Relaxed structures: Ga3Al2Sb5

In Ga3Al2Sb5, one Al atom in 6 (site 2 of 2) was replaced by Zn or Pb. All runs used one cell of 30 atoms, in which the atoms and the lattice relaxed.

Ga3Al2Sb5 (Cm), relaxed in PBE (VASP):
{"group": "Cm", "cell": {"a": 7.623, "b": 4.403, "c": 18.113, "beta": 98.05}, "sites": [["Al", "2a", 0.2, 0, 0.5999], ["Al", "2a", 0.4001, 0, 0.1997], ["Ga", "2a", 0.1, 0.5, 0.8003], ["Ga", "2a", 0.2999, 0.5, 0.4], ["Ga", "2a", 0.4999, 0.5, 0.9997], ["Sb", "2a", 0.0502, 0, 0.1499], ["Sb", "2a", 0.1499, 0.5, 0.95], ["Sb", "2a", 0.2501, 0, 0.7503], ["Sb", "2a", 0.35, 0.5, 0.5502], ["Sb", "2a", 0.4499, 0, 0.3501]]}

Zn substituting for Al (site 2 of 2) in Ga3Al2Sb5 (Cm), 1 in 6, relaxed in PBE (VASP):
30
Lattice="-6.5991 -3.81 -0.0006 6.6029 -3.8165 0.0003 2.2009 1.2707 17.8399" pbc="T T T"
Ga -2.21 -3.807 0.034
Ga 2.21 -3.81 0.034
Ga -0.002 -0.013 0.034
Sb -2.172 -3.827 2.707
Sb 2.177 -3.829 2.707
Sb 6.603 -3.786 2.707
Zn 0 -5.086 3.529
Al -2.201 -1.271 3.511
Al 2.2 -1.273 3.512
Sb 0.007 -5.082 6.194
Sb -2.197 -1.268 6.23
Sb 2.204 -1.271 6.23
Ga 2.187 -6.345 7.108
Ga 0.002 -2.562 7.108
Ga 4.422 -2.533 7.107
Sb -4.396 -2.54 9.811
Sb 0.003 -2.539 9.811
Sb 4.403 -2.544 9.81
Al -2.196 -3.813 10.694
Al 2.201 -3.815 10.69
Al 6.603 -3.814 10.694
Sb -2.198 -3.812 13.396
Sb 2.202 -3.814 13.391
Sb 0 0 13.396
Ga 0.003 -5.084 14.289
Ga 4.401 -5.086 14.288
Ga 2.2 -1.274 14.288
Sb 0.011 -5.079 16.97
Sb 4.397 -5.082 16.969
Sb 2.202 -1.28 16.969

Pb substituting for Al (site 2 of 2) in Ga3Al2Sb5 (Cm), 1 in 6, relaxed in PBE (VASP):
30
Lattice="-6.6786 -3.8559 0.0057 6.6726 -3.8454 -0.0028 2.2146 1.2786 18.0615" pbc="T T T"
Sb -2.427 -3.735 2.605
Sb 2.407 -3.742 2.609
Sb 0.003 -0.231 2.602
Pb -0.011 -5.138 3.598
Al -2.221 -1.285 3.646
Al 2.227 -1.278 3.643
Sb 4.438 -5.133 6.356
Sb 2.218 -1.288 6.356
Sb -0.015 -5.14 6.559
Ga -4.43 -2.592 7.289
Ga 4.415 -2.583 7.289
Ga -0.009 -2.537 7.286
Sb -4.45 -2.587 9.987
Sb -0.015 -2.557 9.984
Sb 4.432 -2.573 9.988
Al 2.206 -3.858 10.843
Al -2.228 -3.86 10.869
Al 6.666 -3.842 10.863
Sb 2.209 -3.856 13.536
Sb -2.235 -3.86 13.569
Sb 6.662 -3.847 13.564
Ga -0.001 -5.132 14.436
Ga 4.429 -5.129 14.422
Ga 2.217 -1.298 14.422
Sb 0.001 -5.131 17.132
Sb 4.423 -5.127 17.121
Sb 2.216 -1.304 17.121
Ga -0.029 -2.558 17.969
Ga 4.461 -2.556 17.971
Ga 2.22 1.257 17.966
